Relaxed structures: WSiGe

Films of WSiGe with (010) faces were cut to different thicknesses. Each has the bulk's composition, and bare surfaces. Indices refer to the conventional cell of the ordered crystal (Pmmn). On the tetragonal axes of the simpler crystal in which Ge and Si aren't told apart, (010) is of the type {001}. The in-plane lattice was held at the bulk's, and all atoms relaxed.

WSiGe (Pmmn), relaxed in PBE:
{"group": "Pmmn", "origin": 2, "cell": {"a": 3.28, "b": 8.072, "c": 6.593}, "sites": [["Ge", "4e", 0.25, 0.5843, 0.3701], ["Si", "4e", 0.25, 0.5875, 0.8801], ["W", "2a", 0.25, 0.25, 0.3659], ["W", "2a", 0.25, 0.25, 0.8835]]}

The (010) surface of WSiGe (Pmmn), 4.0 Å film, relaxed in PBE:
6
Lattice="3.28 0 0 0 6.5932 0 0 0 15.6748" pbc="T T F"
Ge 1.64 4.946 6.453
Si 1.64 1.649 6.625
W 0 0.059 7.837
W 0 3.24 7.837
Si 1.64 1.649 9.05
Ge 1.64 4.946 9.221

The (010) surface of WSiGe (Pmmn), 8.1 Å film, relaxed in PBE:
12
Lattice="3.28 0 0 0 6.5932 0 0 0 19.7111" pbc="T T F"
Ge 1.64 4.961 6.339
Si 1.64 1.648 6.677
W 0 0.057 7.887
W 0 3.239 7.898
Ge 1.64 4.931 9.126
Si 1.64 1.674 9.196
Si 0 3.271 10.515
Ge 0 0.014 10.586
W 1.64 1.706 11.813
W 1.64 4.888 11.824
Si 0 3.297 13.034
Ge 0 6.577 13.372

The (010) surface of WSiGe (Pmmn), 12.1 Å film, relaxed in PBE:
18
Lattice="3.28 0 0 0 6.5932 0 0 0 23.7473" pbc="T T F"
Ge 1.64 4.953 6.326
Si 1.64 1.647 6.668
W 0 0.058 7.859
W 0 3.239 7.886
Ge 1.64 4.916 9.114
Si 1.64 1.686 9.176
Ge 0 0.015 10.527
Si 0 3.274 10.547
W 1.64 1.7 11.874
W 1.64 4.884 11.874
Ge 0 0.015 13.22
Si 0 3.274 13.2
Si 1.64 1.686 14.571
Ge 1.64 4.916 14.633
W 0 0.058 15.888
W 0 3.239 15.861
Si 1.64 1.647 17.079
Ge 1.64 4.953 17.421

The (010) surface of WSiGe (Pmmn), 16.1 Å film, relaxed in PBE:
24
Lattice="3.28 0 0 0 6.5932 0 0 0 27.7835" pbc="T T F"
Ge 1.64 4.959 6.312
Si 1.64 1.646 6.667
W 0 0.059 7.866
W 0 3.239 7.892
Ge 1.64 4.918 9.109
Si 1.64 1.687 9.177
Ge 0 0.013 10.525
Si 0 3.278 10.542
W 1.64 1.7 11.87
W 1.64 4.89 11.867
Ge 0 0.035 13.21
Si 0 3.26 13.175
Si 1.64 1.685 14.608
Ge 1.64 4.91 14.574
W 0 0.055 15.916
W 0 3.245 15.914
Si 1.64 1.666 17.241
Ge 1.64 4.931 17.259
Si 0 3.258 18.607
Ge 0 0.027 18.675
W 1.64 1.706 19.891
W 1.64 4.886 19.917
Si 0 3.299 21.117
Ge 0 6.579 21.472
